Relaxed structures: TiZr2Al

A uniaxial stress strained TiZr2Al along [11-20]. Positive strain is tensile. Indices refer to the conventional cell of the ordered crystal (R-3m). On the cubic axes of the simpler crystal in which Al and Ti aren't told apart, [11-20] is of the type <110>. The atoms and the rest of the lattice relaxed, so that the only stress is the imposed one.

TiZr2Al (R-3m), spin-polarized, relaxed in PBE (Quantum ESPRESSO):
{"group": "R-3m", "cell": {"a": 4.838, "c": 11.788}, "sites": [["Al", "3a", 0, 0, 0], ["Ti", "3b", 0, 0, 0.5], ["Zr", "6c", 0, 0, 0.2508]]}

TiZr2Al (R-3m), -1.6% uniaxial strain along [11-20], spin-polarized, relaxed in PBE (Quantum ESPRESSO):
{"group": "C2/m", "cell": {"a": 8.492, "b": 4.76, "c": 8.451, "beta": 111.48}, "sites": [["Al", "4i", 0.2499, 0, 0.2499], ["Ti", "2b", 0, 0.5, 0], ["Ti", "2c", 0, 0, 0.5], ["Zr", "4i", 0.1242, 0, 0.8739], ["Zr", "4i", 0.1242, 0.5, 0.3741]]}

TiZr2Al (R-3m), -0.8% uniaxial strain along [11-20], spin-polarized, relaxed in PBE (Quantum ESPRESSO):
{"group": "C2/m", "cell": {"a": 8.391, "b": 4.799, "c": 4.799, "beta": 124.6}, "sites": [["Al", "2a", 0, 0, 0], ["Ti", "2d", 0, 0.5, 0.5], ["Zr", "4i", 0.2496, 0.5, 0.2512]]}

TiZr2Al (R-3m), +0.8% uniaxial strain along [11-20], spin-polarized, relaxed in PBE (Quantum ESPRESSO):
{"group": "C2/m", "cell": {"a": 8.338, "b": 4.877, "c": 8.297, "beta": 108.88}, "sites": [["Al", "4i", 0.25, 0, 0.25], ["Ti", "2b", 0, 0.5, 0], ["Ti", "2c", 0, 0, 0.5], ["Zr", "4i", 0.1248, 0, 0.8737], ["Zr", "4i", 0.1248, 0.5, 0.3737]]}

TiZr2Al (R-3m), +1.6% uniaxial strain along [11-20], spin-polarized, relaxed in PBE (Quantum ESPRESSO):
{"group": "C2/m", "cell": {"a": 8.258, "b": 4.915, "c": 4.85, "beta": 125.65}, "sites": [["Al", "2a", 0, 0, 0], ["Ti", "2d", 0, 0.5, 0.5], ["Zr", "4i", 0.2486, 0.5, 0.25]]}

TiZr2Al (R-3m), +1.6% uniaxial strain along [11-20], other dimensions held, spin-polarized, relaxed in PBE (Quantum ESPRESSO):
{"group": "C2/m", "cell": {"a": 8.339, "b": 4.915, "c": 4.821, "beta": 125.02}, "sites": [["Al", "2a", 0, 0, 0], ["Ti", "2d", 0, 0.5, 0.5], ["Zr", "4i", 0.2484, 0.5, 0.25]]}
